Relaxed structures: TiO2

Biaxial strain was applied to TiO2 in the (100) plane. Positive strain is tensile. The atoms and the rest of the lattice relaxed, so that the only stress is the imposed one.

TiO2 (P42/mnm), -2.4% biaxial strain in the (100) plane, relaxed in PBEsol (VASP):
{"group": "Pnnm", "cell": {"a": 4.484, "b": 4.731, "c": 2.872}, "sites": [["O", "4g", 0.2106, 0.8165, 0], ["Ti", "2b", 0, 0, 0.5]]}

TiO2 (P42/mnm), -2.4% biaxial strain in the (100) plane, relaxed in PBE (CP2K):
{"group": "Pnnm", "cell": {"a": 4.535, "b": 4.785, "c": 2.902}, "sites": [["O", "4g", 0.2087, 0.8171, 0], ["Ti", "2b", 0, 0, 0.5]]}

TiO2 (P42/mnm), -1.2% biaxial strain in the (100) plane, relaxed in PBEsol (VASP):
{"group": "Pnnm", "cell": {"a": 4.539, "b": 4.664, "c": 2.907}, "sites": [["O", "4g", 0.2031, 0.8106, 0], ["Ti", "2b", 0, 0, 0.5]]}

TiO2 (P42/mnm), -1.2% biaxial strain in the (100) plane, relaxed in PBE (CP2K):
{"group": "Pnnm", "cell": {"a": 4.591, "b": 4.717, "c": 2.938}, "sites": [["O", "4g", 0.201, 0.811, 0], ["Ti", "2b", 0, 0, 0.5]]}

TiO2 (P42/mnm), +1.2% biaxial strain in the (100) plane, relaxed in PBEsol (VASP):
{"group": "Pnnm", "cell": {"a": 4.524, "b": 4.649, "c": 2.978}, "sites": [["O", "4g", 0.2008, 0.8101, 0], ["Ti", "2b", 0, 0, 0.5]]}

TiO2 (P42/mnm), +1.2% biaxial strain in the (100) plane, relaxed in PBE (CP2K):
{"group": "Pnnm", "cell": {"a": 4.576, "b": 4.703, "c": 3.009}, "sites": [["O", "4g", 0.1998, 0.8111, 0], ["Ti", "2b", 0, 0, 0.5]]}

TiO2 (P42/mnm), +2.4% biaxial strain in the (100) plane, relaxed in PBEsol (VASP):
{"group": "Pnnm", "cell": {"a": 4.457, "b": 4.705, "c": 3.013}, "sites": [["O", "4g", 0.2043, 0.8139, 0], ["Ti", "2b", 0, 0, 0.5]]}

TiO2 (P42/mnm), +2.4% biaxial strain in the (100) plane, relaxed in PBE (CP2K):
{"group": "Pnnm", "cell": {"a": 4.511, "b": 4.758, "c": 3.045}, "sites": [["O", "4g", 0.2024, 0.8139, 0], ["Ti", "2b", 0, 0, 0.5]]}

TiO2 (P42/mnm), +2.4% biaxial strain in the (100) plane, other dimensions held, relaxed in PBEsol (VASP):
{"group": "Pnnm", "cell": {"a": 4.594, "b": 4.705, "c": 3.013}, "sites": [["O", "4g", 0.1971, 0.8094, 0], ["Ti", "2b", 0, 0, 0.5]]}

TiO2 (P42/mnm), +2.4% biaxial strain in the (100) plane, other dimensions held, relaxed in PBE (CP2K):
{"group": "Pnnm", "cell": {"a": 4.647, "b": 4.758, "c": 3.045}, "sites": [["O", "4g", 0.1962, 0.8108, 0], ["Ti", "2b", 0, 0, 0.5]]}
